Relaxed structures: TaIrNi

In TaIrNi, every Ir atom was replaced by Cu, Zn or Rh. Each began in the structure of TaIrNi, and the atoms and the lattice relaxed within its symmetry.

TaIrNi (P63/mmc), relaxed in PBEsol (our DFT code):
{"group": "P6_3/mmc", "cell": {"a": 4.236, "c": 5.332}, "sites": [["Ir", "2a", 0, 0, 0], ["Ni", "2d", "1/3", "2/3", 0.75], ["Ta", "2c", "1/3", "2/3", 0.25]]}

TaIrNi (P63/mmc), relaxed in LDA (VASP):
{"group": "P6_3/mmc", "cell": {"a": 4.213, "c": 5.313}, "sites": [["Ir", "2a", 0, 0, 0], ["Ni", "2d", "1/3", "2/3", 0.75], ["Ta", "2c", "1/3", "2/3", 0.25]]}

TaIrNi (P63/mmc), relaxed in SCAN+rVV10 (VASP):
{"group": "P6_3/mmc", "cell": {"a": 4.21, "c": 5.294}, "sites": [["Ir", "2a", 0, 0, 0], ["Ni", "2d", "1/3", "2/3", 0.75], ["Ta", "2c", "1/3", "2/3", 0.25]]}

TaIrNi (P63/mmc), relaxed in LAK (VASP):
{"group": "P6_3/mmc", "cell": {"a": 4.297, "c": 5.41}, "sites": [["Ir", "2a", 0, 0, 0], ["Ni", "2d", "1/3", "2/3", 0.75], ["Ta", "2c", "1/3", "2/3", 0.25]]}

TaIrNi (P63/mmc), relaxed in HSE06 (our DFT code):
{"group": "P6_3/mmc", "cell": {"a": 4.233, "c": 5.353}, "sites": [["Ir", "2a", 0, 0, 0], ["Ni", "2d", "1/3", "2/3", 0.75], ["Ta", "2c", "1/3", "2/3", 0.25]]}

TaIrNi (P63/mmc), relaxed in HISS (our DFT code):
{"group": "P6_3/mmc", "cell": {"a": 4.216, "c": 5.338}, "sites": [["Ir", "2a", 0, 0, 0], ["Ni", "2d", "1/3", "2/3", 0.75], ["Ta", "2c", "1/3", "2/3", 0.25]]}

TaCuNi (P63/mmc), unstable to distortion according to a learned potential, relaxed in PBEsol (our DFT code):
{"group": "P6_3/mmc", "cell": {"a": 4.244, "c": 5.077}, "sites": [["Cu", "2a", 0, 0, 0], ["Ni", "2d", "1/3", "2/3", 0.75], ["Ta", "2c", "1/3", "2/3", 0.25]]}

TaCuNi (P63/mmc), unstable to distortion according to a learned potential, relaxed in LDA (VASP):
{"group": "P6_3/mmc", "cell": {"a": 4.21, "c": 5.042}, "sites": [["Cu", "2a", 0, 0, 0], ["Ni", "2d", "1/3", "2/3", 0.75], ["Ta", "2c", "1/3", "2/3", 0.25]]}

TaCuNi (P63/mmc), unstable to distortion according to a learned potential, relaxed in SCAN+rVV10 (VASP):
{"group": "P6_3/mmc", "cell": {"a": 4.225, "c": 5.059}, "sites": [["Cu", "2a", 0, 0, 0], ["Ni", "2d", "1/3", "2/3", 0.75], ["Ta", "2c", "1/3", "2/3", 0.25]]}

TaCuNi (P63/mmc), unstable to distortion according to a learned potential, relaxed in LAK (VASP):
{"group": "P6_3/mmc", "cell": {"a": 4.323, "c": 5.175}, "sites": [["Cu", "2a", 0, 0, 0], ["Ni", "2d", "1/3", "2/3", 0.75], ["Ta", "2c", "1/3", "2/3", 0.25]]}

TaCuNi (P63/mmc), unstable to distortion according to a learned potential, relaxed in HSE06 (our DFT code):
{"group": "P6_3/mmc", "cell": {"a": 4.261, "c": 5.124}, "sites": [["Cu", "2a", 0, 0, 0], ["Ni", "2d", "1/3", "2/3", 0.75], ["Ta", "2c", "1/3", "2/3", 0.25]]}

TaCuNi (P63/mmc), unstable to distortion according to a learned potential, relaxed in HISS (our DFT code):
{"group": "P6_3/mmc", "cell": {"a": 4.248, "c": 5.105}, "sites": [["Cu", "2a", 0, 0, 0], ["Ni", "2d", "1/3", "2/3", 0.75], ["Ta", "2c", "1/3", "2/3", 0.25]]}

TaZnNi (P63/mmc), relaxed in PBEsol (our DFT code):
{"group": "P6_3/mmc", "cell": {"a": 4.285, "c": 5.171}, "sites": [["Ni", "2d", "1/3", "2/3", 0.75], ["Ta", "2c", "1/3", "2/3", 0.25], ["Zn", "2a", 0, 0, 0]]}

TaZnNi (P63/mmc), relaxed in LDA (VASP):
{"group": "P6_3/mmc", "cell": {"a": 4.251, "c": 5.134}, "sites": [["Ni", "2d", "1/3", "2/3", 0.75], ["Ta", "2c", "1/3", "2/3", 0.25], ["Zn", "2a", 0, 0, 0]]}

TaZnNi (P63/mmc), relaxed in SCAN+rVV10 (VASP):
{"group": "P6_3/mmc", "cell": {"a": 4.278, "c": 5.147}, "sites": [["Ni", "2d", "1/3", "2/3", 0.75], ["Ta", "2c", "1/3", "2/3", 0.25], ["Zn", "2a", 0, 0, 0]]}

TaZnNi (P63/mmc), relaxed in LAK (VASP):
{"group": "P6_3/mmc", "cell": {"a": 4.368, "c": 5.261}, "sites": [["Ni", "2d", "1/3", "2/3", 0.75], ["Ta", "2c", "1/3", "2/3", 0.25], ["Zn", "2a", 0, 0, 0]]}

TaZnNi (P63/mmc), relaxed in HSE06 (our DFT code):
{"group": "P6_3/mmc", "cell": {"a": 4.307, "c": 5.212}, "sites": [["Ni", "2d", "1/3", "2/3", 0.75], ["Ta", "2c", "1/3", "2/3", 0.25], ["Zn", "2a", 0, 0, 0]]}

TaZnNi (P63/mmc), relaxed in HISS (our DFT code):
{"group": "P6_3/mmc", "cell": {"a": 4.29, "c": 5.192}, "sites": [["Ni", "2d", "1/3", "2/3", 0.75], ["Ta", "2c", "1/3", "2/3", 0.25], ["Zn", "2a", 0, 0, 0]]}

TaRhNi (P63/mmc), relaxed in LDA (VASP):
{"group": "P6_3/mmc", "cell": {"a": 4.205, "c": 5.247}, "sites": [["Ni", "2d", "1/3", "2/3", 0.75], ["Rh", "2a", 0, 0, 0], ["Ta", "2c", "1/3", "2/3", 0.25]]}

TaRhNi (P63/mmc), relaxed in SCAN+rVV10 (VASP):
{"group": "P6_3/mmc", "cell": {"a": 4.219, "c": 5.273}, "sites": [["Ni", "2d", "1/3", "2/3", 0.75], ["Rh", "2a", 0, 0, 0], ["Ta", "2c", "1/3", "2/3", 0.25]]}

TaRhNi (P63/mmc), relaxed in LAK (VASP):
{"group": "P6_3/mmc", "cell": {"a": 4.313, "c": 5.378}, "sites": [["Ni", "2d", "1/3", "2/3", 0.75], ["Rh", "2a", 0, 0, 0], ["Ta", "2c", "1/3", "2/3", 0.25]]}

TaRhNi (P63/mmc), relaxed in HSE06 (our DFT code):
{"group": "P6_3/mmc", "cell": {"a": 4.228, "c": 5.311}, "sites": [["Ni", "2d", "1/3", "2/3", 0.75], ["Rh", "2a", 0, 0, 0], ["Ta", "2c", "1/3", "2/3", 0.25]]}

TaRhNi (P63/mmc), relaxed in HISS (our DFT code):
{"group": "P6_3/mmc", "cell": {"a": 4.209, "c": 5.3}, "sites": [["Ni", "2d", "1/3", "2/3", 0.75], ["Rh", "2a", 0, 0, 0], ["Ta", "2c", "1/3", "2/3", 0.25]]}

TaCuNi (P63/mmc), held on the lattice of TaIrNi, spin-polarized, relaxed in r2SCAN (our DFT code):
{"group": "P6_3/mmc", "cell": {"a": 4.248, "c": 5.356}, "sites": [["Cu", "2a", 0, 0, 0], ["Ni", "2d", "1/3", "2/3", 0.75], ["Ta", "2c", "1/3", "2/3", 0.25]]}

TaCuNi (P63/mmc), held on the lattice of TaIrNi, spin-polarized, relaxed in PBEsol (our DFT code):
{"group": "P6_3/mmc", "cell": {"a": 4.236, "c": 5.332}, "sites": [["Cu", "2a", 0, 0, 0], ["Ni", "2d", "1/3", "2/3", 0.75], ["Ta", "2c", "1/3", "2/3", 0.25]]}

TaCuNi (P63/mmc), held on the lattice of TaIrNi, spin-polarized, relaxed in LDA (VASP):
{"group": "P6_3/mmc", "cell": {"a": 4.213, "c": 5.313}, "sites": [["Cu", "2a", 0, 0, 0], ["Ni", "2d", "1/3", "2/3", 0.75], ["Ta", "2c", "1/3", "2/3", 0.25]]}

TaCuNi (P63/mmc), held on the lattice of TaIrNi, spin-polarized, relaxed in SCAN+rVV10 (VASP):
{"group": "P6_3/mmc", "cell": {"a": 4.21, "c": 5.293}, "sites": [["Cu", "2a", 0, 0, 0], ["Ni", "2d", "1/3", "2/3", 0.75], ["Ta", "2c", "1/3", "2/3", 0.25]]}

TaCuNi (P63/mmc), held on the lattice of TaIrNi, spin-polarized, relaxed in LAK (VASP):
{"group": "P6_3/mmc", "cell": {"a": 4.297, "c": 5.41}, "sites": [["Cu", "2a", 0, 0, 0], ["Ni", "2d", "1/3", "2/3", 0.75], ["Ta", "2c", "1/3", "2/3", 0.25]]}
